Relaxed structures: HfSe2

In HfSe2, every Hf atom was replaced by Ti or Ta. Each began in the structure of HfSe2, and the atoms and the lattice relaxed within its symmetry.

HfSe2 (P-3m1), relaxed in LDA (SIESTA):
{"group": "P-3m1", "cell": {"a": 3.69, "c": 6.005}, "sites": [["Hf", "1a", 0, 0, 0], ["Se", "2d", "1/3", "2/3", 0.2611]]}

TiSe2 (P-3m1), relaxed in LDA (SIESTA):
{"group": "P-3m1", "cell": {"a": 3.481, "c": 5.862}, "sites": [["Se", "2d", "1/3", "2/3", 0.2634], ["Ti", "1a", 0, 0, 0]]}

TaSe2 (P-3m1), relaxed in rev-vdW-DF2 (VASP):
{"group": "P-3m1", "cell": {"a": 3.469, "c": 6.287}, "sites": [["Se", "2d", "1/3", "2/3", 0.2651], ["Ta", "1a", 0, 0, 0]]}

TaSe2 (P-3m1), relaxed in LDA (SIESTA):
{"group": "P-3m1", "cell": {"a": 3.423, "c": 6.118}, "sites": [["Se", "2d", "1/3", "2/3", 0.2724], ["Ta", "1a", 0, 0, 0]]}

TiSe2 (P-3m1), held on the lattice of HfSe2, relaxed in rev-vdW-DF2 (VASP):
{"group": "P-3m1", "cell": {"a": 3.735, "c": 6.166}, "sites": [["Se", "2d", "1/3", "2/3", 0.2383], ["Ti", "1a", 0, 0, 0]]}

TiSe2 (P-3m1), held on the lattice of HfSe2, relaxed in LDA (SIESTA):
{"group": "P-3m1", "cell": {"a": 3.691, "c": 6.003}, "sites": [["Se", "2d", "1/3", "2/3", 0.2445], ["Ti", "1a", 0, 0, 0]]}
